Relaxed structures: Cu2GeSe3

Biaxial strain was applied to Cu2GeSe3 in the (010) plane. Positive strain is tensile. Indices refer to the conventional cell of the ordered crystal (Cmc21). The atoms and the rest of the lattice relaxed, so that the only stress is the imposed one.

Cu2GeSe3 (Cmc21), -0.5% biaxial strain in the (010) plane, relaxed in HSE06 (VASP):
{"group": "Cmc2_1", "cell": {"a": 11.747, "b": 6.87, "c": 6.472}, "sites": [["Cu", "8b", 0.1643, 0.1639, 0.5003], ["Ge", "4a", 0, 0.3267, 0.0251], ["Se", "4a", 0, 0.3366, 0.6424], ["Se", "8b", 0.1667, 0.1693, 0.1275]]}

Cu2GeSe3 (Cmc21), -0.5% biaxial strain in the (010) plane, relaxed in PBEsol (GPAW):
{"group": "Cmc2_1", "cell": {"a": 11.624, "b": 6.79, "c": 6.434}, "sites": [["Cu", "8b", 0.1657, 0.1646, 0.5008], ["Ge", "4a", 0, 0.3261, 0.0228], ["Se", "4a", 0, 0.3265, 0.6352], ["Se", "8b", 0.1705, 0.1641, 0.1316]]}

Cu2GeSe3 (Cmc21), -0.5% biaxial strain in the (010) plane, relaxed in r2SCAN (VASP):
{"group": "Cmc2_1", "cell": {"a": 11.67, "b": 6.819, "c": 6.465}, "sites": [["Cu", "8b", 0.1657, 0.1644, 0.501], ["Ge", "4a", 0, 0.3263, 0.0226], ["Se", "4a", 0, 0.3296, 0.637], ["Se", "8b", 0.1688, 0.1661, 0.1307]]}

Cu2GeSe3 (Cmc21), -1% biaxial strain in the (010) plane, relaxed in HSE06 (VASP):
{"group": "Cmc2_1", "cell": {"a": 11.688, "b": 6.897, "c": 6.44}, "sites": [["Cu", "8b", 0.164, 0.1635, 0.5008], ["Ge", "4a", 0, 0.3263, 0.0252], ["Se", "4a", 0, 0.3381, 0.6419], ["Se", "8b", 0.1671, 0.1683, 0.1271]]}

Cu2GeSe3 (Cmc21), -1% biaxial strain in the (010) plane, relaxed in PBEsol (GPAW):
{"group": "Cmc2_1", "cell": {"a": 11.565, "b": 6.82, "c": 6.402}, "sites": [["Cu", "8b", 0.1654, 0.1642, 0.5012], ["Ge", "4a", 0, 0.3257, 0.0232], ["Se", "4a", 0, 0.3282, 0.635], ["Se", "8b", 0.1708, 0.1632, 0.1311]]}

Cu2GeSe3 (Cmc21), -1% biaxial strain in the (010) plane, relaxed in r2SCAN (VASP):
{"group": "Cmc2_1", "cell": {"a": 11.612, "b": 6.848, "c": 6.433}, "sites": [["Cu", "8b", 0.1654, 0.1641, 0.5014], ["Ge", "4a", 0, 0.3258, 0.0229], ["Se", "4a", 0, 0.3312, 0.6368], ["Se", "8b", 0.1691, 0.1651, 0.1302]]}

Cu2GeSe3 (Cmc21), -1.5% biaxial strain in the (010) plane, relaxed in HSE06 (VASP):
{"group": "Cmc2_1", "cell": {"a": 11.628, "b": 6.926, "c": 6.407}, "sites": [["Cu", "8b", 0.1636, 0.1628, 0.5014], ["Ge", "4a", 0, 0.3259, 0.0253], ["Se", "4a", 0, 0.3396, 0.6413], ["Se", "8b", 0.1674, 0.1675, 0.1267]]}

Cu2GeSe3 (Cmc21), -1.5% biaxial strain in the (010) plane, relaxed in PBEsol (GPAW):
{"group": "Cmc2_1", "cell": {"a": 11.507, "b": 6.852, "c": 6.37}, "sites": [["Cu", "8b", 0.1651, 0.1638, 0.5016], ["Ge", "4a", 0, 0.3252, 0.0237], ["Se", "4a", 0, 0.33, 0.6348], ["Se", "8b", 0.1712, 0.1621, 0.1306]]}

Cu2GeSe3 (Cmc21), -1.5% biaxial strain in the (010) plane, relaxed in r2SCAN (VASP):
{"group": "Cmc2_1", "cell": {"a": 11.553, "b": 6.876, "c": 6.4}, "sites": [["Cu", "8b", 0.165, 0.1637, 0.5018], ["Ge", "4a", 0, 0.3253, 0.0233], ["Se", "4a", 0, 0.3329, 0.6367], ["Se", "8b", 0.1694, 0.1641, 0.1297]]}

Cu2GeSe3 (Cmc21), -1.5% biaxial strain in the (010) plane, other dimensions held, relaxed in HSE06 (VASP):
{"group": "Cmc2_1", "cell": {"a": 11.628, "b": 6.842, "c": 6.407}, "sites": [["Cu", "8b", 0.1638, 0.1635, 0.5006], ["Ge", "4a", 0, 0.3263, 0.0251], ["Se", "4a", 0, 0.337, 0.6417], ["Se", "8b", 0.1675, 0.1683, 0.1274]]}

Cu2GeSe3 (Cmc21), -1.5% biaxial strain in the (010) plane, other dimensions held, relaxed in PBEsol (GPAW):
{"group": "Cmc2_1", "cell": {"a": 11.507, "b": 6.76, "c": 6.37}, "sites": [["Cu", "8b", 0.1652, 0.1644, 0.5007], ["Ge", "4a", 0, 0.3257, 0.0236], ["Se", "4a", 0, 0.3276, 0.6355], ["Se", "8b", 0.1711, 0.1632, 0.1313]]}

Cu2GeSe3 (Cmc21), -1.5% biaxial strain in the (010) plane, other dimensions held, relaxed in r2SCAN (VASP):
{"group": "Cmc2_1", "cell": {"a": 11.553, "b": 6.791, "c": 6.4}, "sites": [["Cu", "8b", 0.1652, 0.1643, 0.501], ["Ge", "4a", 0, 0.326, 0.0229], ["Se", "4a", 0, 0.3305, 0.637], ["Se", "8b", 0.1694, 0.1651, 0.1305]]}
